Tetragonal Ba2SrSn2O7 from first principles

The starting structure is a calculated one, made by putting other elements into a structure from the Materials Project or the Crystallography Open Database and relaxing it with the learned potential PET-OMat.

r2SCAN: meta-GGA DFT (VASP), gave the structure
HSE06: hybrid DFT (VASP), at the r2SCAN geometry
PBEsol: plane-wave DFT (VASP), relaxed for itself

Computing times, on virtual CPUs of a shared Intel Xeon server
Method | k-points | One run
r2SCAN (VASP) | 6×6×6 | 4.8 min on 2 CPUs
PBEsol (VASP) | 6×6×6 | 5.1 min on 1 CPU
MS2 (VASP) | 6×6×6 | 9 min on 1 CPU
MS-PBEl (VASP) | 6×6×6 | 4.1 min on 2 CPUs
HSE06 (VASP) | 4×4×4 | 22 min on 16 CPUs
One run is the wall time to compute the 12-atom cell from scratch, at fixed geometry with those k-points, plus any analysis of its bands, orbitals and charges, which differs between methods. Semilocal runs correct the energies, forces and stresses of HSE06 (VASP) for a coarse k-mesh, and a single run's time leaves them out.

A machine-learned potential finds that this structure, once disturbed, distorts and gains at least 5 meV per atom. The HSE06 k-mesh is coarse, which can put its gap about 0.05 eV off.

The crystal is tetragonal (I4/mmm). Its primitive cell in POSCAR format:
Ba2SrSn2O7
1.0
0 -4.119 0
-4.119 0 0
2.0595 -2.0595 -10.7156
O Sr Sn Ba
7 1 2 2
Direct
0.5 0.5 0
0.3085 0.6915 0.3831
0.6915 0.3085 0.6169
0.5923 0.9077 0.8155
0.4077 0.0923 0.1845
0.0923 0.4077 0.8155
0.9077 0.5923 0.1845
0 0 0
0.4051 0.5949 0.1897
0.5949 0.4051 0.8103
0.1846 0.8154 0.6309
0.8154 0.1846 0.3691

Sn has 6 O at 2.03 to 2.07 Å.

At 0 K, the machine-learned potential SevenNet-l3i5 finds it unstable, with imaginary vibration in a supercell of 48 atoms (down to 104i cm⁻¹).

Property | Method and value
Band gap (eV) | r2SCAN gives 2.83, HSE06 gives 3.77, PBEsol gives 2.11
Formation energy (eV/atom) | r2SCAN gives −2.583, PBEsol gives −2.420
Volume per atom (Å³) | r2SCAN gives 15.15, PBEsol gives 14.99
Harmonic-mean electron mass (m_e) | r2SCAN gives 0.363, HSE06 gives 0.348, PBEsol gives 0.350

In r2SCAN the gap is indirect; the valence edge is mainly O p; the conduction edge is mainly Sn s and O s.